Relaxed structures: CdZnTe2

In CdZnTe2, every Cd atom was replaced by Mg or Hg. Each began in the structure of CdZnTe2, and the atoms and the lattice relaxed within its symmetry.

CdZnTe2 (P3m1), relaxed in WC (Quantum ESPRESSO):
{"group": "P3m1", "cell": {"a": 4.427, "c": 7.338}, "sites": [["Cd", "1b", "1/3", "2/3", 0.9934], ["Te", "1a", 0, 0, 0.1421], ["Te", "1b", "1/3", "2/3", 0.6113], ["Zn", "1a", 0, 0, 0.5015]]}

MgZnTe2 (P3m1), relaxed in WC (Quantum ESPRESSO):
{"group": "P3m1", "cell": {"a": 4.399, "c": 7.304}, "sites": [["Mg", "1b", "1/3", "2/3", 0.9966], ["Te", "1a", 0, 0, 0.1384], ["Te", "1b", "1/3", "2/3", 0.6137], ["Zn", "1a", 0, 0, 0.4995]]}

HgZnTe2 (P3m1), relaxed in WC (Quantum ESPRESSO):
{"group": "P3m1", "cell": {"a": 4.44, "c": 7.344}, "sites": [["Hg", "1b", "1/3", "2/3", 0.9917], ["Te", "1a", 0, 0, 0.1434], ["Te", "1b", "1/3", "2/3", 0.6104], ["Zn", "1a", 0, 0, 0.5027]]}

HgZnTe2 (P3m1), relaxed in LDA (CP2K):
{"group": "P3m1", "cell": {"a": 4.402, "c": 7.276}, "sites": [["Hg", "1b", "1/3", "2/3", 0.9921], ["Te", "1a", 0, 0, 0.1432], ["Te", "1b", "1/3", "2/3", 0.6102], ["Zn", "1a", 0, 0, 0.5028]]}

HgZnTe2 (P3m1), held on the lattice of CdZnTe2, relaxed in PBEsol (VASP):
{"group": "P3m1", "cell": {"a": 4.421, "c": 7.326}, "sites": [["Hg", "1b", "1/3", "2/3", 0.9918], ["Te", "1a", 0, 0, 0.1431], ["Te", "1b", "1/3", "2/3", 0.6109], ["Zn", "1a", 0, 0, 0.5024]]}

HgZnTe2 (P3m1), held on the lattice of CdZnTe2, relaxed in WC (Quantum ESPRESSO):
{"group": "P3m1", "cell": {"a": 4.427, "c": 7.337}, "sites": [["Hg", "1b", "1/3", "2/3", 0.9913], ["Te", "1a", 0, 0, 0.1438], ["Te", "1b", "1/3", "2/3", 0.6104], ["Zn", "1a", 0, 0, 0.5027]]}

HgZnTe2 (P3m1), held on the lattice of CdZnTe2, relaxed in LDA (CP2K):
{"group": "P3m1", "cell": {"a": 4.388, "c": 7.279}, "sites": [["Hg", "1b", "1/3", "2/3", 0.9916], ["Te", "1a", 0, 0, 0.1436], ["Te", "1b", "1/3", "2/3", 0.6105], ["Zn", "1a", 0, 0, 0.5026]]}
